Computed properties of BaPtAs2O8 (C2/m)

The starting structure is a calculated one, made by putting other elements into a structure from the Materials Project or the Crystallography Open Database and relaxing it with the learned potential PET-OMat.

Method
r2SCAN: meta-GGA DFT (our DFT code), gave the structure
G0W0@r2SCAN: many-body GW (VASP), at the r2SCAN geometry
PBEsol: plane-wave DFT (our DFT code), relaxed for itself

Computing times, on virtual CPUs of a shared AMD EPYC server
Method | k-points | One run
r2SCAN (our DFT code) | 6×6×4 | 85 s on 1 CPU
PBEsol (our DFT code) | 6×6×4 | 53 s on 1 CPU
r2SCAN+D3(BJ)-ATM (our DFT code) | 6×6×4 | 55 s on 2 CPUs
LMBJ (VASP) | 6×6×4 | not given
TPSSh (VASP) | 4×4×2 | not given
HSE06 (our DFT code) | 4×4×2 | 66 s on 1 CPU
G0W0@r2SCAN (VASP) | 4×4×2 | not given
QSGW (VASP) | 2×2×1 | not given
G0W0+BSE (VASP) | 7×7×4 | not given
One run is the wall time to compute the 12-atom cell from scratch, at fixed geometry with those k-points, plus any analysis of its bands, orbitals and charges, which differs between methods. The time of a method with +BSE in its name includes its semilocal bands and screening, but not the run whose gap it borrows.

The G0W0@r2SCAN gap is rough, as its basis and k-mesh aren't fully converged. Spin-orbit coupling is left out of the properties listed below, though the crystal holds Pt.

Structure
The crystal is monoclinic (C2/m). Its primitive cell in fractional coordinates:
a, b, c = 4.899, 4.899, 7.887 Å; α, β, γ = 94.31°, 94.31°, 67.38°
O 0.2444 0.2444 0.5148
O 0.7556 0.7556 0.4852
O 0.312 0.312 0.8899
O 0.688 0.688 0.1101
O 0.7533 0.2466 0.3108
O 0.2467 0.7534 0.6892
O 0.7534 0.2467 0.6892
O 0.2466 0.7533 0.3108
As 0.3733 0.3733 0.6947
As 0.6267 0.6267 0.3053
Ba 0 0 0
Pt 0 0 0.5

Stability
At 0 K, r2SCAN finds no imaginary vibration at the zone centre.

Properties
Property | r2SCAN | G0W0@r2SCAN | PBEsol
Band gap (eV) | 1.96 | 3.76 | 1.53
Formation energy (eV/atom) | −1.573 | n/a | −1.471
Volume per atom (Å³) | 14.50 | n/a | 14.39
Mean static permittivity | 10.3 | n/a | 12.8

In r2SCAN the gap is indirect; the valence edge is mainly O p and Pt d; the conduction edge is mainly Pt d and O p. QSGW tends to overestimate gaps. The self-consistent QSGW in the program VASP gives a band gap of 4.81 eV. Excitons were added by the Bethe-Salpeter equation (G0W0+BSE, in VASP), on r2SCAN bands moved rigidly to the gap of G0W0@r2SCAN. In tests, such excitons' binding energies lay 10 to 90% above those of published calculations. The ions are held still. In a polar crystal their screening weakens the real binding, at times severalfold if it is well under 1 eV. In G0W0+BSE, the lowest direct exciton's binding energy is 1.72 eV. The binding energy counts from the smallest direct gap, and that exciton is dark or weak.